Relaxed structures: Ge3Si3N8

Biaxial strain was applied to Ge3Si3N8 in the (0001) plane. Positive strain is tensile. Indices refer to the conventional cell of the ordered crystal (R3). On the cubic axes of the simpler crystal in which Si and Ge aren't told apart, (0001) is of the type {111}. The atoms and the rest of the lattice relaxed, so that the only stress is the imposed one.

Ge3Si3N8 (R3), -1.5% biaxial strain in the (0001) plane, relaxed in PBEsol (Quantum ESPRESSO):
{"group": "R3", "cell": {"a": 9.237, "c": 5.802}, "sites": [["Ge", "9b", 0.1681, 0.4536, 0.0838], ["N", "3a", 0, 0, 0.4459], ["N", "3a", 0, 0, 0.9451], ["N", "9b", 0.1408, 0.7916, 0.8407], ["N", "9b", 0.1513, 0.3543, 0.3629], ["Si", "9b", 0.1674, 0.7085, 0.5823]]}

Ge3Si3N8 (R3), -0.75% biaxial strain in the (0001) plane, relaxed in PBEsol (Quantum ESPRESSO):
{"group": "R3", "cell": {"a": 9.307, "c": 5.78}, "sites": [["Ge", "9b", 0.1676, 0.4546, 0.0837], ["N", "3a", 0, 0, 0.4433], ["N", "3a", 0, 0, 0.9433], ["N", "9b", 0.1407, 0.7911, 0.8416], ["N", "9b", 0.1514, 0.3551, 0.3634], ["Si", "9b", 0.167, 0.7076, 0.5825]]}

Ge3Si3N8 (R3), +0.75% biaxial strain in the (0001) plane, relaxed in PBEsol (Quantum ESPRESSO):
{"group": "R3", "cell": {"a": 9.447, "c": 5.737}, "sites": [["Ge", "9b", 0.1668, 0.4563, 0.0833], ["N", "3a", 0, 0, 0.4388], ["N", "3a", 0, 0, 0.9399], ["N", "9b", 0.1403, 0.79, 0.8433], ["N", "9b", 0.1514, 0.3565, 0.3643], ["Si", "9b", 0.1664, 0.7062, 0.5828]]}

Ge3Si3N8 (R3), +1.5% biaxial strain in the (0001) plane, relaxed in PBEsol (Quantum ESPRESSO):
{"group": "R3", "cell": {"a": 9.518, "c": 5.717}, "sites": [["Ge", "9b", 0.1665, 0.4571, 0.0831], ["N", "3a", 0, 0, 0.4367], ["N", "3a", 0, 0, 0.9382], ["N", "9b", 0.1401, 0.7894, 0.8442], ["N", "9b", 0.1513, 0.3571, 0.3648], ["Si", "9b", 0.1661, 0.7056, 0.5829]]}

Ge3Si3N8 (R3), +1.5% biaxial strain in the (0001) plane, other dimensions held, relaxed in PBEsol (Quantum ESPRESSO):
{"group": "R3", "cell": {"a": 9.518, "c": 5.758}, "sites": [["Ge", "9b", 0.1667, 0.4567, 0.0833], ["N", "3a", 0, 0, 0.4364], ["N", "3a", 0, 0, 0.938], ["N", "9b", 0.1397, 0.7889, 0.8441], ["N", "9b", 0.1509, 0.3572, 0.365], ["Si", "9b", 0.1662, 0.706, 0.5828]]}
